Relaxed structures: BaMn2As2

In BaMn2As2, every As atom was replaced by P or Sb. Each began in the structure of BaMn2As2, and the atoms and the lattice relaxed within its symmetry.

BaMn2P2 (I4/mmm), spin-polarized, not the ground state, relaxed in PBEsol (VASP):
{"group": "I4/mmm", "cell": {"a": 3.837, "c": 12.527}, "sites": [["Ba", "2a", 0, 0, 0], ["Mn", "4d", 0, 0.5, 0.25], ["P", "4e", 0, 0, 0.3496]]}

BaMn2Sb2 (I4/mmm), spin-polarized, relaxed in PBEsol (VASP):
{"group": "I4/mmm", "cell": {"a": 4.301, "c": 13.685}, "sites": [["Ba", "2a", 0, 0, 0], ["Mn", "4d", 0, 0.5, 0.25], ["Sb", "4e", 0, 0, 0.3635]]}

BaMn2Sb2 (I4/mmm), held on the lattice of BaMn2As2, spin-polarized, relaxed in PBEsol (VASP):
{"group": "I4/mmm", "cell": {"a": 4.01, "c": 13.02}, "sites": [["Ba", "2a", 0, 0, 0], ["Mn", "4d", 0, 0.5, 0.25], ["Sb", "4e", 0, 0, 0.3689]]}
